Relaxed structures: LiCaUF8

One point defect at a time was put into LiCaUF8: F vacancy (2-fold site); Ca interstitial; H interstitial. The perfect cell has 33 atoms. In each cell the atoms and the lattice relaxed.

LiCaUF8 (I-4), spin-polarized, relaxed in r2SCAN:
{"group": "I-4", "cell": {"a": 5.244, "c": 10.842}, "sites": [["Ca", "2d", 0, 0.5, 0.75], ["F", "8g", 0.1657, 0.203, 0.3446], ["F", "8g", 0.1749, 0.7223, 0.9261], ["Li", "2a", 0, 0, 0], ["U", "2b", 0, 0, 0.5]]}

A neutral F vacancy (2-fold site) in LiCaUF8 (I-4), 33-atom cell, spin-polarized, relaxed in PBEsol:
32
Lattice="2.7103 -2.615 -5.4404 -2.6052 2.8194 -5.488 10.3632 5.1678 -0.204" pbc="T T T"
Li 10.435 5.37 -10.984
F 1.675 1.024 -10.174
F 8.979 4.46 -10.096
F 3.87 2.059 -9.433
F 6.667 3.587 -9.362
Ca 2.994 0.271 -8.442
Ca 7.621 5.245 -8.298
F 1.029 0.702 -7.35
F 6.085 0.982 -7.412
F 4.283 4.367 -7.332
F 9.352 4.132 -7.227
F 3.64 1.294 -6.478
F 8.704 6.561 -6.51
F 8.781 1.16 -6.388
F 6.837 4.172 -6.386
Li 2.676 2.783 -5.832
Li 7.922 2.721 -5.66
U 5.311 0.024 -5.605
U -0.018 0.189 -5.554
U 5.119 5.361 -5.572
F 1.672 -0.986 -5.167
F 6.409 1.792 -4.873
F 1.26 1.884 -4.912
F 4.008 3.614 -4.827
F 9.405 3.59 -4.661
F 4.207 0.861 -3.936
F 6.182 4.484 -3.887
F -0.7 0.906 -3.625
Ca 5.208 2.659 -2.922
F 1.504 1.512 -1.706
F 8.698 3.666 -1.703
F 4.233 1.415 -1.036

A neutral H interstitial in LiCaUF8 (I-4), 33-atom cell, spin-polarized, relaxed in PBEsol:
34
Lattice="2.6485 -2.8322 -5.4989 -2.6858 2.5807 -5.3976 10.3351 5.0794 0.1606" pbc="T T T"
F 1.354 0.642 -10.098
F 8.889 4.017 -9.99
F 3.581 1.455 -9.11
F 6.73 3.115 -9.046
Ca 2.57 -0.359 -8.273
Ca 7.663 4.929 -8.059
H 1.146 2.184 -8.022
F 1.049 1.167 -7.341
F 9.521 4.042 -7.098
F 6.237 0.882 -6.99
F 4.201 3.957 -6.879
F 1.693 -1.219 -6.344
F 8.785 0.844 -6.155
F 6.825 3.862 -6.116
F 1.597 3.958 -6.108
F 8.68 6.234 -6.122
F 3.566 0.974 -5.933
U -0.043 -0.083 -5.463
U 5.252 -0.24 -5.433
Li 7.706 2.312 -5.447
Li 2.642 2.546 -5.392
U 5.145 5.087 -5.243
F 1.088 1.649 -4.702
F 9.164 3.247 -4.596
F 6.23 1.508 -4.46
F 3.998 3.356 -4.378
F 1.059 -0.964 -3.821
F 6.266 4.229 -3.601
F 9.248 5.801 -3.581
F 4.077 0.441 -3.282
Ca 5.239 2.504 -2.561
F 1.729 1.649 -1.713
F 8.709 3.509 -1.575
Li -0.017 0.044 -0.178

A neutral H interstitial in LiCaUF8 (I-4), 33-atom cell, spin-polarized, relaxed in r2SCAN:
34
Lattice="2.6665 -2.8229 -5.5005 -2.6743 2.6264 -5.4128 10.2212 4.9895 0.1097" pbc="T T T"
F 1.365 0.656 -10.116
F 8.839 4.001 -10.05
F 3.589 1.528 -9.124
F 6.691 3.072 -9.057
Ca 2.598 -0.308 -8.269
H 1.094 2.245 -8.083
Ca 7.591 4.957 -8.11
F 1.027 1.198 -7.356
F 9.388 3.948 -7.14
F 6.242 0.882 -7.016
F 4.171 3.93 -6.909
F 1.699 -1.216 -6.349
F 1.589 3.955 -6.157
F 8.56 6.19 -6.199
F 8.733 0.775 -6.137
F 6.767 3.875 -6.108
F 3.529 0.935 -6.037
U 5.241 -0.27 -5.461
U -0.022 -0.05 -5.48
Li 7.643 2.279 -5.519
Li 2.625 2.513 -5.503
U 5.086 5.064 -5.259
F 1.103 1.692 -4.708
F 9.094 3.148 -4.626
F 6.196 1.528 -4.486
F 3.953 3.315 -4.428
F 1.099 -0.918 -3.811
F 6.198 4.234 -3.598
F 9.137 5.737 -3.645
F 4 0.422 -3.314
Ca 5.196 2.461 -2.592
F 1.709 1.575 -1.745
F 8.578 3.444 -1.605
Li -0.003 0.055 -0.228
